Relaxed structures: Cd2Zn3S2Se3

In Cd2Zn3S2Se3, every Cd atom was replaced by Mg, Hg or Pb. Each began in the structure of Cd2Zn3S2Se3, and the atoms and the lattice relaxed within its symmetry.

Cd2Zn3S2Se3 (Imm2), relaxed in PBEsol (our DFT code):
{"group": "Imm2", "cell": {"a": 4.004, "b": 4.022, "c": 28.766}, "sites": [["Cd", "2a", 0, 0, 0.2119], ["Cd", "2a", 0, 0, 0.5967], ["S", "2b", 0, 0.5, 0.2645], ["S", "2b", 0, 0.5, 0.8504], ["Se", "2b", 0, 0.5, 0.0386], ["Se", "2b", 0, 0.5, 0.442], ["Se", "2b", 0, 0.5, 0.6541], ["Zn", "2a", 0, 0, 0.3937], ["Zn", "2a", 0, 0, 0.8074], ["Zn", "2a", 0, 0, 0.9906]]}

Cd2Zn3S2Se3 (Imm2), relaxed in AM05 (VASP):
{"group": "Imm2", "cell": {"a": 4.022, "b": 4.04, "c": 28.887}, "sites": [["Cd", "2a", 0, 0, 0.2118], ["Cd", "2a", 0, 0, 0.5967], ["S", "2b", 0, 0.5, 0.2645], ["S", "2b", 0, 0.5, 0.8504], ["Se", "2b", 0, 0.5, 0.0386], ["Se", "2b", 0, 0.5, 0.4421], ["Se", "2b", 0, 0.5, 0.6541], ["Zn", "2a", 0, 0, 0.3938], ["Zn", "2a", 0, 0, 0.8074], ["Zn", "2a", 0, 0, 0.9906]]}

Cd2Zn3S2Se3 (Imm2), relaxed in B3LYP (our DFT code):
{"group": "Imm2", "cell": {"a": 4.107, "b": 4.123, "c": 29.54}, "sites": [["Cd", "2b", 0, 0.5, 0.2112], ["Cd", "2b", 0, 0.5, 0.5969], ["S", "2a", 0, 0, 0.2636], ["S", "2a", 0, 0, 0.8503], ["Se", "2a", 0, 0, 0.0393], ["Se", "2a", 0, 0, 0.4425], ["Se", "2a", 0, 0, 0.6539], ["Zn", "2b", 0, 0.5, 0.3941], ["Zn", "2b", 0, 0.5, 0.807], ["Zn", "2b", 0, 0.5, 0.9911]]}

Cd2Zn3S2Se3 (Imm2), relaxed in WC (SIESTA):
{"group": "Imm2", "cell": {"a": 4.035, "b": 4.054, "c": 28.844}, "sites": [["Cd", "2b", 0, 0.5, 0.212], ["Cd", "2b", 0, 0.5, 0.5971], ["S", "2a", 0, 0, 0.2642], ["S", "2a", 0, 0, 0.8501], ["Se", "2a", 0, 0, 0.0391], ["Se", "2a", 0, 0, 0.4419], ["Se", "2a", 0, 0, 0.6543], ["Zn", "2b", 0, 0.5, 0.3932], ["Zn", "2b", 0, 0.5, 0.8073], ["Zn", "2b", 0, 0.5, 0.9909]]}

Mg2Zn3S2Se3 (Imm2), relaxed in PBEsol (our DFT code):
{"group": "Imm2", "cell": {"a": 3.97, "b": 3.983, "c": 28.363}, "sites": [["Mg", "2b", 0, 0.5, 0.2103], ["Mg", "2b", 0, 0.5, 0.5988], ["S", "2a", 0, 0, 0.2603], ["S", "2a", 0, 0, 0.8491], ["Se", "2a", 0, 0, 0.0426], ["Se", "2a", 0, 0, 0.4431], ["Se", "2a", 0, 0, 0.6544], ["Zn", "2b", 0, 0.5, 0.3936], ["Zn", "2b", 0, 0.5, 0.8049], ["Zn", "2b", 0, 0.5, 0.993]]}

Mg2Zn3S2Se3 (Imm2), relaxed in r2SCAN (our DFT code):
{"group": "Imm2", "cell": {"a": 3.993, "b": 4.003, "c": 28.418}, "sites": [["Mg", "2b", 0, 0.5, 0.2098], ["Mg", "2b", 0, 0.5, 0.5991], ["S", "2a", 0, 0, 0.2595], ["S", "2a", 0, 0, 0.8489], ["Se", "2a", 0, 0, 0.0434], ["Se", "2a", 0, 0, 0.4434], ["Se", "2a", 0, 0, 0.6543], ["Zn", "2b", 0, 0.5, 0.3937], ["Zn", "2b", 0, 0.5, 0.8045], ["Zn", "2b", 0, 0.5, 0.9934]]}

Mg2Zn3S2Se3 (Imm2), relaxed in B3LYP (our DFT code):
{"group": "Imm2", "cell": {"a": 4.054, "b": 4.062, "c": 28.872}, "sites": [["Mg", "2b", 0, 0.5, 0.2088], ["Mg", "2b", 0, 0.5, 0.5999], ["S", "2a", 0, 0, 0.2576], ["S", "2a", 0, 0, 0.8484], ["Se", "2a", 0, 0, 0.0451], ["Se", "2a", 0, 0, 0.4441], ["Se", "2a", 0, 0, 0.6542], ["Zn", "2b", 0, 0.5, 0.394], ["Zn", "2b", 0, 0.5, 0.8032], ["Zn", "2b", 0, 0.5, 0.9947]]}

Mg2Zn3S2Se3 (Imm2), relaxed in WC (SIESTA):
{"group": "Imm2", "cell": {"a": 4.008, "b": 4.023, "c": 28.475}, "sites": [["Mg", "2b", 0, 0.5, 0.2104], ["Mg", "2b", 0, 0.5, 0.5989], ["S", "2a", 0, 0, 0.2603], ["S", "2a", 0, 0, 0.849], ["Se", "2a", 0, 0, 0.0428], ["Se", "2a", 0, 0, 0.4429], ["Se", "2a", 0, 0, 0.6545], ["Zn", "2b", 0, 0.5, 0.3932], ["Zn", "2b", 0, 0.5, 0.8051], ["Zn", "2b", 0, 0.5, 0.993]]}

Hg2Zn3S2Se3 (Imm2), relaxed in r2SCAN (our DFT code):
{"group": "Imm2", "cell": {"a": 4.032, "b": 4.053, "c": 29.229}, "sites": [["Hg", "2b", 0, 0.5, 0.2127], ["Hg", "2b", 0, 0.5, 0.5958], ["S", "2a", 0, 0, 0.2663], ["S", "2a", 0, 0, 0.851], ["Se", "2a", 0, 0, 0.0368], ["Se", "2a", 0, 0, 0.4415], ["Se", "2a", 0, 0, 0.6541], ["Zn", "2b", 0, 0.5, 0.3938], ["Zn", "2b", 0, 0.5, 0.8084], ["Zn", "2b", 0, 0.5, 0.9896]]}

Hg2Zn3S2Se3 (Imm2), relaxed in B3LYP (our DFT code):
{"group": "Imm2", "cell": {"a": 4.118, "b": 4.131, "c": 29.772}, "sites": [["Hg", "2b", 0, 0.5, 0.2119], ["Hg", "2b", 0, 0.5, 0.596], ["S", "2a", 0, 0, 0.2654], ["S", "2a", 0, 0, 0.8509], ["Se", "2a", 0, 0, 0.0377], ["Se", "2a", 0, 0, 0.442], ["Se", "2a", 0, 0, 0.654], ["Zn", "2b", 0, 0.5, 0.3941], ["Zn", "2b", 0, 0.5, 0.8079], ["Zn", "2b", 0, 0.5, 0.9901]]}

Hg2Zn3S2Se3 (Imm2), relaxed in HSE06 (our DFT code):
{"group": "Imm2", "cell": {"a": 4.054, "b": 4.071, "c": 29.249}, "sites": [["Hg", "2b", 0, 0.5, 0.212], ["Hg", "2b", 0, 0.5, 0.5964], ["S", "2a", 0, 0, 0.2649], ["S", "2a", 0, 0, 0.8506], ["Se", "2a", 0, 0, 0.0382], ["Se", "2a", 0, 0, 0.4421], ["Se", "2a", 0, 0, 0.654], ["Zn", "2b", 0, 0.5, 0.3939], ["Zn", "2b", 0, 0.5, 0.8076], ["Zn", "2b", 0, 0.5, 0.9904]]}

Hg2Zn3S2Se3 (Imm2), relaxed in WC (SIESTA):
{"group": "Imm2", "cell": {"a": 4.029, "b": 4.061, "c": 29.2}, "sites": [["Hg", "2a", 0, 0, 0.2134], ["Hg", "2a", 0, 0, 0.5963], ["S", "2b", 0, 0.5, 0.2659], ["S", "2b", 0, 0.5, 0.8505], ["Se", "2b", 0, 0.5, 0.0374], ["Se", "2b", 0, 0.5, 0.4411], ["Se", "2b", 0, 0.5, 0.6544], ["Zn", "2a", 0, 0, 0.3931], ["Zn", "2a", 0, 0, 0.8084], ["Zn", "2a", 0, 0, 0.9895]]}

Pb2Zn3S2Se3 (Imm2), unstable to distortion according to a learned potential, relaxed in AM05 (VASP):
{"group": "Imm2", "cell": {"a": 4.044, "b": 4.097, "c": 31.936}, "sites": [["Pb", "2b", 0, 0.5, 0.2184], ["Pb", "2b", 0, 0.5, 0.5893], ["S", "2a", 0, 0, 0.2789], ["S", "2a", 0, 0, 0.8556], ["Se", "2a", 0, 0, 0.024], ["Se", "2a", 0, 0, 0.4374], ["Se", "2a", 0, 0, 0.6537], ["Zn", "2b", 0, 0.5, 0.3943], ["Zn", "2b", 0, 0.5, 0.8174], ["Zn", "2b", 0, 0.5, 0.9809]]}

Pb2Zn3S2Se3 (Imm2), unstable to distortion according to a learned potential, relaxed in r2SCAN (our DFT code):
{"group": "Imm2", "cell": {"a": 4.054, "b": 4.103, "c": 32.102}, "sites": [["Pb", "2a", 0, 0, 0.2186], ["Pb", "2a", 0, 0, 0.5891], ["S", "2b", 0, 0.5, 0.2794], ["S", "2b", 0, 0.5, 0.8558], ["Se", "2b", 0, 0.5, 0.0235], ["Se", "2b", 0, 0.5, 0.4372], ["Se", "2b", 0, 0.5, 0.6537], ["Zn", "2a", 0, 0, 0.3944], ["Zn", "2a", 0, 0, 0.8178], ["Zn", "2a", 0, 0, 0.9806]]}

Pb2Zn3S2Se3 (Imm2), unstable to distortion according to a learned potential, relaxed in B3LYP (our DFT code):
{"group": "Imm2", "cell": {"a": 4.161, "b": 4.215, "c": 32.378}, "sites": [["Pb", "2a", 0, 0, 0.2181], ["Pb", "2a", 0, 0, 0.5896], ["S", "2b", 0, 0.5, 0.2781], ["S", "2b", 0, 0.5, 0.8555], ["Se", "2b", 0, 0.5, 0.0247], ["Se", "2b", 0, 0.5, 0.4377], ["Se", "2b", 0, 0.5, 0.6537], ["Zn", "2a", 0, 0, 0.3946], ["Zn", "2a", 0, 0, 0.817], ["Zn", "2a", 0, 0, 0.9812]]}

Pb2Zn3S2Se3 (Imm2), unstable to distortion according to a learned potential, relaxed in HSE06 (our DFT code):
{"group": "Imm2", "cell": {"a": 4.083, "b": 4.138, "c": 32.083}, "sites": [["Pb", "2a", 0, 0, 0.2183], ["Pb", "2a", 0, 0, 0.5895], ["S", "2b", 0, 0.5, 0.2784], ["S", "2b", 0, 0.5, 0.8556], ["Se", "2b", 0, 0.5, 0.0244], ["Se", "2b", 0, 0.5, 0.4375], ["Se", "2b", 0, 0.5, 0.6537], ["Zn", "2a", 0, 0, 0.3944], ["Zn", "2a", 0, 0, 0.8173], ["Zn", "2a", 0, 0, 0.9811]]}

Pb2Zn3S2Se3 (Imm2), unstable to distortion according to a learned potential, relaxed in WC (SIESTA):
{"group": "Imm2", "cell": {"a": 4.06, "b": 4.119, "c": 32.02}, "sites": [["Pb", "2b", 0, 0.5, 0.2188], ["Pb", "2b", 0, 0.5, 0.5893], ["S", "2a", 0, 0, 0.2793], ["S", "2a", 0, 0, 0.8556], ["Se", "2a", 0, 0, 0.0239], ["Se", "2a", 0, 0, 0.4369], ["Se", "2a", 0, 0, 0.6538], ["Zn", "2b", 0, 0.5, 0.3939], ["Zn", "2b", 0, 0.5, 0.8179], ["Zn", "2b", 0, 0.5, 0.9806]]}

Pb2Zn3S2Se3 (Imm2), held on the lattice of Cd2Zn3S2Se3, relaxed in PBEsol (our DFT code):
{"group": "Imm2", "cell": {"a": 4.004, "b": 4.022, "c": 28.766}, "sites": [["Pb", "2a", 0, 0, 0.2211], ["Pb", "2a", 0, 0, 0.588], ["S", "2b", 0, 0.5, 0.2828], ["S", "2b", 0, 0.5, 0.856], ["Se", "2b", 0, 0.5, 0.0211], ["Se", "2b", 0, 0.5, 0.4358], ["Se", "2b", 0, 0.5, 0.6544], ["Zn", "2a", 0, 0, 0.393], ["Zn", "2a", 0, 0, 0.8191], ["Zn", "2a", 0, 0, 0.9787]]}

Pb2Zn3S2Se3 (Imm2), held on the lattice of Cd2Zn3S2Se3, relaxed in r2SCAN (our DFT code):
{"group": "Imm2", "cell": {"a": 4.03, "b": 4.049, "c": 28.993}, "sites": [["Pb", "2a", 0, 0, 0.2209], ["Pb", "2a", 0, 0, 0.588], ["S", "2b", 0, 0.5, 0.2828], ["S", "2b", 0, 0.5, 0.8561], ["Se", "2b", 0, 0.5, 0.021], ["Se", "2b", 0, 0.5, 0.4358], ["Se", "2b", 0, 0.5, 0.6544], ["Zn", "2a", 0, 0, 0.3932], ["Zn", "2a", 0, 0, 0.8193], ["Zn", "2a", 0, 0, 0.9786]]}

Pb2Zn3S2Se3 (Imm2), held on the lattice of Cd2Zn3S2Se3, relaxed in B3LYP (our DFT code):
{"group": "Imm2", "cell": {"a": 4.107, "b": 4.123, "c": 29.541}, "sites": [["Pb", "2a", 0, 0, 0.2199], ["Pb", "2a", 0, 0, 0.5886], ["S", "2b", 0, 0.5, 0.281], ["S", "2b", 0, 0.5, 0.8558], ["Se", "2b", 0, 0.5, 0.0224], ["Se", "2b", 0, 0.5, 0.4366], ["Se", "2b", 0, 0.5, 0.6542], ["Zn", "2a", 0, 0, 0.3936], ["Zn", "2a", 0, 0, 0.8184], ["Zn", "2a", 0, 0, 0.9796]]}

Pb2Zn3S2Se3 (Imm2), held on the lattice of Cd2Zn3S2Se3, relaxed in HSE06 (our DFT code):
{"group": "Imm2", "cell": {"a": 4.049, "b": 4.066, "c": 29.113}, "sites": [["Pb", "2b", 0, 0.5, 0.2204], ["Pb", "2b", 0, 0.5, 0.5884], ["S", "2a", 0, 0, 0.2817], ["S", "2a", 0, 0, 0.8559], ["Se", "2a", 0, 0, 0.0219], ["Se", "2a", 0, 0, 0.4362], ["Se", "2a", 0, 0, 0.6543], ["Zn", "2b", 0, 0.5, 0.3933], ["Zn", "2b", 0, 0.5, 0.8189], ["Zn", "2b", 0, 0.5, 0.9791]]}

Pb2Zn3S2Se3 (Imm2), held on the lattice of Cd2Zn3S2Se3, relaxed in WC (SIESTA):
{"group": "Imm2", "cell": {"a": 4.035, "b": 4.054, "c": 28.845}, "sites": [["Pb", "2b", 0, 0.5, 0.2213], ["Pb", "2b", 0, 0.5, 0.5882], ["S", "2a", 0, 0, 0.2832], ["S", "2a", 0, 0, 0.8559], ["Se", "2a", 0, 0, 0.0211], ["Se", "2a", 0, 0, 0.4353], ["Se", "2a", 0, 0, 0.6547], ["Zn", "2b", 0, 0.5, 0.3926], ["Zn", "2b", 0, 0.5, 0.8195], ["Zn", "2b", 0, 0.5, 0.9782]]}
